Relaxed structures: WCu4

In WCu4, a fraction x of the W atoms was replaced by Cr. Every composition used one cell of 10 atoms with 2 of these sites, and the atoms and the lattice relaxed.

WCu4 (C2/m), relaxed in vdW-DF3-opt1 (Quantum ESPRESSO) (doubtful: the cells may differ in a second way, such as a distortion that only some of them made, so their differences needn't come from the stated change):
{"group": "C2/m", "cell": {"a": 4.464, "b": 2.7, "c": 10.509, "beta": 96.7}, "sites": [["Cu", "4i", 0.0979, 0.5, 0.7863], ["Cu", "4i", 0.1989, 0, 0.5954], ["W", "2a", 0, 0, 0]]}

WCu4 (C2/m), relaxed in r2SCAN+rVV10 (our DFT code) (doubtful: the cells may differ in a second way, such as a distortion that only some of them made, so their differences needn't come from the stated change):
{"group": "C2/m", "cell": {"a": 4.444, "b": 2.703, "c": 10.526, "beta": 96.33}, "sites": [["Cu", "4i", 0.098, 0.5, 0.7861], ["Cu", "4i", 0.1991, 0, 0.5953], ["W", "2a", 0, 0, 0]]}

WCu4 (C2/m), relaxed in HSE06 (our DFT code) (doubtful: the cells may differ in a second way, such as a distortion that only some of them made, so their differences needn't come from the stated change):
{"group": "C2/m", "cell": {"a": 4.436, "b": 2.766, "c": 10.708, "beta": 95.23}, "sites": [["Cu", "4i", 0.0999, 0.5, 0.7879], ["Cu", "4i", 0.2008, 0, 0.5961], ["W", "2a", 0, 0, 0]]}

WCu4 (C2/m), relaxed in optB88-vdW (SIESTA) (doubtful: the cells may differ in a second way, such as a distortion that only some of them made, so their differences needn't come from the stated change):
{"group": "C2/m", "cell": {"a": 4.496, "b": 2.736, "c": 10.686, "beta": 96.22}, "sites": [["Cu", "4i", 0.0995, 0.5, 0.7868], ["Cu", "4i", 0.1996, 0, 0.5956], ["W", "2a", 0, 0, 0]]}

CrWCu8 (P2/m), relaxed in PBEsol (our DFT code) (doubtful: the cells may differ in a second way, such as a distortion that only some of them made, so their differences needn't come from the stated change):
{"group": "P2/m", "cell": {"a": 4.271, "b": 2.649, "c": 10.547, "beta": 94.94}, "sites": [["Cr", "1a", 0, 0, 0], ["Cu", "2m", 0.1985, 0, 0.5985], ["Cu", "2m", 0.4002, 0, 0.2107], ["Cu", "2n", 0.0959, 0.5, 0.7939], ["Cu", "2n", 0.2999, 0.5, 0.4044], ["W", "1e", 0.5, 0.5, 0]]}

CrWCu8 (P2/m), relaxed in vdW-DF3-opt1 (Quantum ESPRESSO) (doubtful: the cells may differ in a second way, such as a distortion that only some of them made, so their differences needn't come from the stated change):
{"group": "P2/m", "cell": {"a": 4.263, "b": 2.661, "c": 10.537, "beta": 94.75}, "sites": [["Cr", "1a", 0, 0, 0], ["Cu", "2m", 0.1984, 0, 0.5985], ["Cu", "2m", 0.4, 0, 0.211], ["Cu", "2n", 0.0958, 0.5, 0.7939], ["Cu", "2n", 0.2999, 0.5, 0.4044], ["W", "1e", 0.5, 0.5, 0]]}

CrWCu8 (P2/m), relaxed in r2SCAN+rVV10 (our DFT code) (doubtful: the cells may differ in a second way, such as a distortion that only some of them made, so their differences needn't come from the stated change):
{"group": "P2/m", "cell": {"a": 4.248, "b": 2.668, "c": 10.528, "beta": 94.14}, "sites": [["Cr", "1a", 0, 0, 0], ["Cu", "2m", 0.198, 0, 0.5985], ["Cu", "2m", 0.4013, 0, 0.2116], ["Cu", "2n", 0.0944, 0.5, 0.7937], ["Cu", "2n", 0.3, 0.5, 0.4048], ["W", "1e", 0.5, 0.5, 0]]}

CrWCu8 (P2/m), relaxed in HSE06 (our DFT code) (doubtful: the cells may differ in a second way, such as a distortion that only some of them made, so their differences needn't come from the stated change):
{"group": "P2/m", "cell": {"a": 4.215, "b": 2.756, "c": 10.696, "beta": 91.94}, "sites": [["Cr", "1a", 0, 0, 0], ["Cu", "2m", 0.1985, 0, 0.6], ["Cu", "2m", 0.4066, 0, 0.2104], ["Cu", "2n", 0.0894, 0.5, 0.7968], ["Cu", "2n", 0.2994, 0.5, 0.4047], ["W", "1e", 0.5, 0.5, 0]]}

CrWCu8 (P2/m), relaxed in optB88-vdW (SIESTA) (doubtful: the cells may differ in a second way, such as a distortion that only some of them made, so their differences needn't come from the stated change):
{"group": "P2/m", "cell": {"a": 4.311, "b": 2.689, "c": 10.703, "beta": 94.42}, "sites": [["Cr", "1a", 0, 0, 0], ["Cu", "2m", 0.1975, 0, 0.5991], ["Cu", "2m", 0.4021, 0, 0.211], ["Cu", "2n", 0.0941, 0.5, 0.7946], ["Cu", "2n", 0.3005, 0.5, 0.4046], ["W", "1e", 0.5, 0.5, 0]]}

CrCu4 (C2/m), relaxed in r2SCAN (our DFT code) (doubtful: the cells may differ in a second way, such as a distortion that only some of them made, so their differences needn't come from the stated change):
{"group": "C2/m", "cell": {"a": 4.344, "b": 2.499, "c": 10.646, "beta": 97.85}, "sites": [["Cr", "2a", 0, 0, 0], ["Cu", "4i", 0.0991, 0.5, 0.7971], ["Cu", "4i", 0.1997, 0, 0.599]]}

CrCu4 (C2/m), relaxed in PBEsol (our DFT code) (doubtful: the cells may differ in a second way, such as a distortion that only some of them made, so their differences needn't come from the stated change):
{"group": "C2/m", "cell": {"a": 4.329, "b": 2.49, "c": 10.594, "beta": 97.85}, "sites": [["Cr", "2a", 0, 0, 0], ["Cu", "4i", 0.0993, 0.5, 0.7974], ["Cu", "4i", 0.1997, 0, 0.599]]}

CrCu4 (C2/m), relaxed in vdW-DF3-opt1 (Quantum ESPRESSO) (doubtful: the cells may differ in a second way, such as a distortion that only some of them made, so their differences needn't come from the stated change):
{"group": "C2/m", "cell": {"a": 4.33, "b": 2.491, "c": 10.6, "beta": 97.83}, "sites": [["Cr", "2a", 0, 0, 0], ["Cu", "4i", 0.0994, 0.5, 0.7976], ["Cu", "4i", 0.1997, 0, 0.5991]]}

CrCu4 (C2/m), relaxed in r2SCAN+rVV10 (our DFT code) (doubtful: the cells may differ in a second way, such as a distortion that only some of them made, so their differences needn't come from the stated change):
{"group": "C2/m", "cell": {"a": 4.328, "b": 2.491, "c": 10.6, "beta": 97.85}, "sites": [["Cr", "2a", 0, 0, 0], ["Cu", "4i", 0.099, 0.5, 0.7969], ["Cu", "4i", 0.1996, 0, 0.5989]]}
